Relaxed structures: HfZrVN3

The Zr and Hf atoms of HfZrVN3 were arranged in different patterns on the sites that they share. All patterns used one cell of 12 atoms with 4 of these sites, and the atoms and the lattice relaxed.

HfZrVN3 (P-3m1), P-3m1 order with 0% unlike pairs, relaxed in PBE (Quantum ESPRESSO):
{"group": "P-3m1", "cell": {"a": 3.163, "c": 15.086}, "sites": [["Hf", "2d", "1/3", "2/3", 0.5901], ["N", "1a", 0, 0, 0], ["N", "1b", 0, 0, 0.5], ["N", "2d", "1/3", "2/3", 0.3287], ["N", "2d", "1/3", "2/3", 0.8227], ["V", "2c", 0, 0, 0.2495], ["Zr", "2d", "1/3", "2/3", 0.0912]]}
